Relaxed structures: Ag6Al

Films of Ag6Al with (11-20) faces were cut to different thicknesses. Each has the bulk's composition, and bare surfaces. Indices refer to the conventional cell of the ordered crystal (R-3). On the cubic axes of the simpler crystal in which Al and Ag aren't told apart, (11-20) is of the type {321}. The in-plane lattice was held at the bulk's, and all atoms relaxed.

Ag6Al (R-3), relaxed in LDA (SIESTA):
{"group": "R-3", "cell": {"a": 7.477, "c": 6.918}, "sites": [["Ag", "18f", 0.0504, 0.2384, 0.6689], ["Al", "3a", 0, 0, 0]]}

The (11-20) surface of Ag6Al (R-3), 3.8 Å film, relaxed in r2SCAN (our DFT code):
7
Lattice="4.9947 -0.0003 0 -1.6687 6.2268 0 0 0 16.2202" pbc="T T F"
Ag -0.051 5.386 6.627
Ag 4.145 0.594 6.971
Ag 1.587 1.825 7.664
Al -0.834 3.113 8.11
Ag 1.739 4.402 8.556
Ag -0.819 5.632 9.249
Ag 3.377 0.84 9.593

The (11-20) surface of Ag6Al (R-3), 3.8 Å film, relaxed in PBEsol (our DFT code):
7
Lattice="4.9425 0.0001 0 -1.6508 6.1621 0 0 0 16.2202" pbc="T T F"
Ag -0.061 5.326 6.639
Ag 4.091 0.57 6.982
Ag 1.558 1.794 7.692
Al -0.825 3.081 8.11
Ag 1.734 4.368 8.528
Ag -0.799 5.593 9.238
Ag 3.353 0.837 9.581

The (11-20) surface of Ag6Al (R-3), 3.8 Å film, relaxed in LDA (SIESTA):
7
Lattice="4.8942 -0.0002 0 -1.6351 6.1016 0 0 0 16.2202" pbc="T T F"
Ag -0.028 5.251 6.656
Ag 4.067 0.515 6.988
Ag 1.546 1.788 7.635
Al -0.818 3.051 8.11
Ag 1.713 4.313 8.585
Ag -0.808 5.587 9.232
Ag 3.288 0.85 9.565

The (11-20) surface of Ag6Al (R-3), 7.6 Å film, relaxed in r2SCAN (our DFT code):
14
Lattice="4.9947 -0.0003 0 -1.6687 6.2268 0 0 0 19.9957" pbc="T T F"
Ag -0.129 5.294 6.696
Ag 4.097 0.52 7.051
Ag 1.624 1.809 7.486
Al 4.138 3.053 8.097
Ag 1.714 4.373 8.528
Ag -0.856 5.785 9.273
Ag 3.333 0.871 9.753
Ag 0.828 2.242 10.243
Ag 3.348 3.555 10.722
Ag 0.778 4.966 11.468
Al 0.022 0.06 11.899
Ag 2.536 1.304 12.509
Ag 0.064 2.593 12.945
Ag 2.621 4.046 13.299

The (11-20) surface of Ag6Al (R-3), 7.6 Å film, relaxed in PBEsol (our DFT code):
14
Lattice="4.9425 0.0001 0 -1.6508 6.1621 0 0 0 19.9957" pbc="T T F"
Ag -0.111 5.237 6.718
Ag 4.061 0.498 7.076
Ag 1.608 1.788 7.518
Al 4.099 3.022 8.116
Ag 1.693 4.335 8.561
Ag -0.848 5.729 9.272
Ag 3.294 0.862 9.748
Ag 0.823 2.219 10.248
Ag 3.314 3.514 10.723
Ag 0.773 4.908 11.435
Al 0.018 0.06 11.88
Ag 2.509 1.293 12.478
Ag 0.056 2.584 12.92
Ag 2.577 4.006 13.278

The (11-20) surface of Ag6Al (R-3), 7.6 Å film, relaxed in LDA (SIESTA):
14
Lattice="4.8942 -0.0002 0 -1.6351 6.1016 0 0 0 19.9957" pbc="T T F"
Ag -0.096 5.18 6.744
Ag 4.022 0.472 7.099
Ag 1.588 1.773 7.534
Al 4.045 2.99 8.115
Ag 1.669 4.298 8.601
Ag -0.843 5.679 9.276
Ag 3.256 0.855 9.747
Ag 0.82 2.196 10.249
Ag 3.285 3.473 10.72
Ag 0.772 4.854 11.395
Al 0.031 0.06 11.881
Ag 2.489 1.277 12.461
Ag 0.054 2.579 12.897
Ag 2.538 3.972 13.252

The (11-20) surface of Ag6Al (R-3), 11.3 Å film, relaxed in r2SCAN (our DFT code):
21
Lattice="4.9947 -0.0003 0 -1.6687 6.2268 0 0 0 23.7712" pbc="T T F"
Ag -0.131 5.277 6.653
Ag 4.1 0.518 7.036
Ag 1.622 1.786 7.493
Al 4.165 3.048 8.076
Ag 1.718 4.353 8.489
Ag -0.854 5.756 9.244
Ag 3.333 0.891 9.726
Ag 0.795 2.22 10.278
Ag 3.322 3.57 10.768
Ag 0.86 4.908 11.342
Al 0 0 11.886
Ag 2.466 1.318 12.429
Ag 0.004 2.657 13.003
Ag 2.531 4.007 13.493
Ag -0.007 5.335 14.045
Ag 4.18 0.471 14.527
Ag 1.608 1.874 15.282
Al -0.839 3.178 15.695
Ag 1.704 4.44 16.278
Ag -0.774 5.708 16.735
Ag 3.457 0.949 17.118

The (11-20) surface of Ag6Al (R-3), 11.3 Å film, relaxed in PBEsol (our DFT code):
21
Lattice="4.9425 0.0001 0 -1.6508 6.1621 0 0 0 23.7712" pbc="T T F"
Ag -0.131 5.217 6.695
Ag 4.049 0.49 7.08
Ag 1.594 1.758 7.541
Al 4.108 3.01 8.118
Ag 1.685 4.308 8.538
Ag -0.855 5.697 9.263
Ag 3.288 0.871 9.744
Ag 0.789 2.19 10.293
Ag 3.286 3.523 10.781
Ag 0.84 4.851 11.342
Al 0 0 11.886
Ag 2.451 1.311 12.429
Ag 0.006 2.639 12.99
Ag 2.503 3.972 13.478
Ag 0.004 5.291 14.027
Ag 4.147 0.466 14.509
Ag 1.606 1.854 15.233
Al -0.816 3.153 15.653
Ag 1.698 4.405 16.23
Ag -0.757 5.672 16.692
Ag 3.423 0.946 17.076

The (11-20) surface of Ag6Al (R-3), 11.3 Å film, relaxed in LDA (SIESTA):
21
Lattice="4.8942 -0.0002 0 -1.6351 6.1016 0 0 0 23.7712" pbc="T T F"
Ag -0.107 5.166 6.74
Ag 4.018 0.468 7.124
Ag 1.582 1.748 7.577
Al 4.059 2.983 8.135
Ag 1.673 4.277 8.596
Ag -0.839 5.65 9.288
Ag 3.254 0.863 9.765
Ag 0.787 2.175 10.302
Ag 3.259 3.487 10.798
Ag 0.835 4.799 11.349
Al 0 0 11.886
Ag 2.424 1.302 12.422
Ag 0 2.615 12.973
Ag 2.473 3.926 13.469
Ag 0.006 5.238 14.006
Ag 4.098 0.452 14.483
Ag 1.586 1.824 15.175
Al -0.8 3.118 15.636
Ag 1.677 4.353 16.194
Ag -0.759 5.633 16.648
Ag 3.366 0.935 17.031
